Relaxed structures from a DFT study of Sc on B's site in BN (P63/mmc)

They can include metastable forms and reference structures, such as a clean host or a free molecule. Learned potentials proposed many of the starting structures, and made any amorphous part.

A periodic cell (B47N48Sc), relaxed in HSE06:
96
Lattice="3.7508 -6.4965 6.5286 -7.5016 0 6.5286 -5.001 -8.662 0" pbc="T T T"
B -3.704 -9.414 1.536
B -2.453 -7.24 1.549
B -3.753 -5.014 1.546
N -3.748 -3.579 1.546
N -2.525 -1.464 1.534
B -1.285 -0.74 1.518
N -3.618 -8.017 1.558
N -2.498 -5.776 1.592
N -5.007 -5.637 1.565
B -1.253 -5.051 1.617
N -1.253 -3.608 1.608
B -2.507 -2.885 1.565
B -0.003 -2.884 1.609
N 0.004 -1.444 1.575
Sc -5.01 -7.237 2.662
B -3.749 -12.273 4.901
N -5.003 -11.548 4.916
N -2.5 -11.55 4.898
B -7.51 -10.108 4.927
B -2.492 -10.113 4.927
N -8.753 -9.383 4.905
N -1.248 -9.385 4.903
B -8.761 -7.942 4.925
B -1.241 -7.945 4.922
N 0 -7.218 4.888
B 0.002 -5.775 4.897
N -1.252 -5.052 4.914
N 1.249 -5.051 4.886
B -6.254 -3.601 4.927
B -3.753 -3.601 4.93
B -1.252 -3.608 4.912
N -5.002 -2.887 4.908
N -2.502 -2.886 4.91
B -5.006 -1.441 4.891
B -5.001 -10.113 4.968
N -6.252 -9.384 4.982
N -3.749 -9.384 4.983
N -7.502 -7.219 4.982
N -5 -7.218 5.023
N -2.498 -7.219 4.985
B -7.508 -5.771 4.969
B -2.494 -5.771 4.969
N -6.251 -5.052 4.987
N -3.751 -5.051 4.988
B -6.274 -7.952 5.058
B -3.728 -7.953 5.056
B -5.001 -5.749 5.058
N -2.623 -14.5 8.047
B -3.796 -13.733 8.055
N -3.754 -12.27 8.116
B -2.507 -11.502 8.075
N -9.965 -10.147 8.079
N -2.523 -10.062 8.087
B -8.73 -9.396 8.108
B -3.763 -9.364 8.147
B -1.257 -9.37 8.095
N -8.701 -7.951 8.091
N -1.265 -7.933 8.129
B -7.479 -7.22 8.149
B -0.016 -7.221 8.088
N -0.048 -5.779 8.079
B -1.274 -5.055 8.14
B -4.987 -2.909 8.137
N -6.252 -12.275 8.161
B -7.494 -11.556 8.167
B -4.998 -11.553 8.151
N -7.486 -10.115 8.156
N -5 -10.106 8.166
B -6.243 -9.388 8.171
N -6.238 -7.942 8.171
N -3.761 -7.925 8.171
B -5.003 -7.21 8.189
B -2.507 -7.213 8.162
N -7.501 -5.776 8.168
N -5.011 -5.771 8.184
N -2.519 -5.774 8.171
B -3.759 -5.057 8.185
B -6.259 -5.048 8.18
N -6.252 -3.61 8.16
N -3.741 -3.622 8.167
B -7.506 -14.435 11.42
N -8.752 -13.715 11.4
N -6.251 -13.715 11.424
B -8.75 -12.276 11.423
B -6.253 -12.273 11.427
N -7.5 -11.551 11.414
N -4.999 -11.55 11.441
B -7.498 -10.109 11.415
B -5.001 -10.105 11.422
N -6.249 -9.385 11.405
N -3.75 -9.383 11.42
B -6.249 -7.941 11.409
B -3.752 -7.937 11.41
N -5.001 -7.218 11.403
N -2.501 -7.218 11.408
B -4.999 -5.773 11.418

A periodic cell (B47N48Sc), relaxed in DD-RSH-CAM:
96
Lattice="3.7508 -6.4965 6.5286 -7.5016 0 6.5286 -5.001 -8.662 0" pbc="T T T"
B -3.7 -9.419 1.527
N -3.607 -8.023 1.531
B -2.446 -7.245 1.531
B -3.753 -5.009 1.54
N -3.746 -3.575 1.537
N -2.528 -1.465 1.532
B -1.289 -0.743 1.534
N -6.386 -8.01 1.569
N -2.498 -5.777 1.581
N -5.008 -5.624 1.573
B -1.252 -5.055 1.608
N -1.248 -3.61 1.599
B -2.503 -2.886 1.554
B 0.001 -2.885 1.604
N 0.004 -1.445 1.575
Sc -4.979 -7.233 2.639
B -3.748 -12.273 4.91
N -5.002 -11.549 4.926
N -2.5 -11.55 4.906
B -7.51 -10.108 4.937
B -2.492 -10.113 4.93
N -8.752 -9.384 4.916
N -1.249 -9.385 4.907
B -8.762 -7.942 4.933
B -1.241 -7.944 4.923
N 0 -7.219 4.893
B 0.004 -5.774 4.903
N -1.251 -5.053 4.921
N 1.25 -5.053 4.894
B -6.254 -3.6 4.929
B -3.752 -3.601 4.936
B -1.25 -3.609 4.922
N -5.001 -2.887 4.915
N -2.502 -2.887 4.922
B -5.005 -1.441 4.903
B -5.001 -10.113 4.97
N -6.253 -9.384 4.984
N -3.75 -9.384 4.979
B -6.276 -7.953 5.048
B -3.727 -7.954 5.049
N -7.502 -7.219 4.982
N -5.001 -7.218 4.997
N -2.5 -7.219 4.977
B -7.509 -5.77 4.967
B -2.494 -5.77 4.967
B -5.002 -5.747 5.047
N -6.251 -5.052 4.982
N -3.751 -5.052 4.984
B -3.801 -13.733 8.078
N -3.757 -12.267 8.123
B -2.51 -11.498 8.082
N -9.962 -10.149 8.082
N -2.524 -10.059 8.089
B -8.728 -9.399 8.107
B -3.764 -9.363 8.142
B -1.258 -9.367 8.091
N -8.695 -7.953 8.085
N -1.267 -7.93 8.121
B -7.476 -7.22 8.142
B -0.018 -7.22 8.086
N -0.052 -5.778 8.082
B -1.275 -5.053 8.137
B -4.986 -2.91 8.137
N -6.253 -12.272 8.159
B -7.496 -11.556 8.165
B -5 -11.551 8.151
N -7.484 -10.116 8.156
N -5.001 -10.103 8.162
B -6.243 -9.387 8.168
N -6.235 -7.941 8.165
N -3.76 -7.925 8.162
B -5.001 -7.21 8.182
B -2.509 -7.212 8.155
N -7.497 -5.775 8.158
N -5.007 -5.771 8.175
N -2.518 -5.774 8.164
B -3.757 -5.056 8.179
B -6.256 -5.05 8.171
N -6.249 -3.613 8.154
N -3.741 -3.622 8.166
B -7.506 -14.435 11.43
N -8.752 -13.715 11.407
N -6.251 -13.715 11.432
B -8.75 -12.276 11.431
B -6.253 -12.272 11.434
N -7.5 -11.55 11.42
N -5 -11.55 11.444
B -7.498 -10.109 11.421
B -5.001 -10.105 11.426
N -6.25 -9.385 11.409
N -3.75 -9.384 11.425
B -6.248 -7.94 11.413
B -3.751 -7.937 11.418
N -5 -7.219 11.409
N -2.5 -7.219 11.418
B -4.997 -5.773 11.424

A periodic cell (B47N48Sc, charge -1, atomic moments summing to 0.6 μB), relaxed in r2SCAN+rVV10:
96
Lattice="3.7508 -6.4965 6.5286 -7.5016 0 6.5286 -5.001 -8.662 0" pbc="T T T"
Sc -4.852 -7.314 0.591
N -6.368 -8.007 1.644
N -5.002 -5.646 1.628
N -2.501 -5.785 1.741
B -1.257 -5.059 1.672
B -3.76 -5.022 1.732
N -1.252 -3.612 1.667
B -2.506 -2.886 1.727
B -0.002 -2.881 1.664
N 0.005 -1.442 1.731
B -1.286 -0.734 1.733
N -3.746 -3.582 1.755
N -2.526 -1.465 1.75
B -3.706 -9.4 1.859
B -2.465 -7.254 1.869
N -3.634 -8.01 2.025
B -3.763 -12.264 4.814
N -2.512 -11.541 4.792
N 1.237 -5.048 4.779
N -5.007 -11.546 4.888
B -7.507 -10.101 4.914
B -5.006 -10.101 4.913
B -2.507 -10.098 4.882
N -8.754 -9.383 4.897
N -6.253 -9.382 4.918
N -3.754 -9.384 4.934
N -1.252 -9.384 4.908
B -8.749 -7.933 4.854
B -6.247 -7.936 4.9
B -3.754 -7.938 4.921
B -1.253 -7.939 4.931
N -7.495 -7.216 4.874
N -5 -7.218 4.942
N -0.001 -7.216 4.901
B -7.498 -5.776 4.867
B -5.001 -5.78 4.91
B -2.504 -5.777 4.934
B -0.009 -5.774 4.868
N -6.249 -5.055 4.894
N -3.75 -5.055 4.928
N -1.254 -5.051 4.913
B -6.25 -3.614 4.874
B -3.752 -3.613 4.912
B -1.256 -3.607 4.908
N -5 -2.895 4.886
N -2.503 -2.886 4.925
B -5.006 -1.45 4.859
N -2.499 -7.218 4.953
N -6.254 -12.274 8.145
B -7.496 -11.557 8.142
N -4.999 -10.107 8.149
B -6.242 -9.39 8.146
N -6.238 -7.945 8.141
N -3.76 -7.929 8.146
B -5.001 -7.213 8.126
N -5.01 -5.772 8.122
N -2.519 -5.776 8.142
B -3.758 -5.057 8.127
B -6.259 -5.05 8.135
N -3.746 -3.62 8.133
B -3.783 -13.736 8.202
N -3.755 -12.271 8.163
B -4.996 -11.555 8.154
B -2.499 -11.517 8.198
N -7.487 -10.116 8.162
N -2.52 -10.07 8.232
B -8.733 -9.397 8.246
B -3.758 -9.367 8.176
B -1.256 -9.374 8.241
N -1.265 -7.935 8.201
B -7.481 -7.224 8.191
B -2.508 -7.215 8.167
B -0.016 -7.22 8.239
N -7.501 -5.778 8.166
N -0.045 -5.779 8.227
B -1.273 -5.056 8.177
N -6.252 -3.61 8.153
B -4.991 -2.903 8.175
N -9.97 -10.143 8.276
N -8.703 -7.954 8.291
N -8.771 -13.704 11.281
N -6.231 -13.702 11.341
B -8.764 -12.256 11.264
B -6.24 -12.276 11.336
N -7.504 -11.549 11.337
B -3.741 -7.949 11.334
N -5.002 -7.216 11.333
N -2.5 -7.244 11.336
B -5.02 -5.773 11.258
N -4.996 -11.545 11.371
B -7.504 -10.106 11.4
B -5 -10.107 11.386
N -6.253 -9.383 11.408
N -3.752 -9.39 11.375
B -6.252 -7.939 11.396
B -7.49 -14.445 11.516
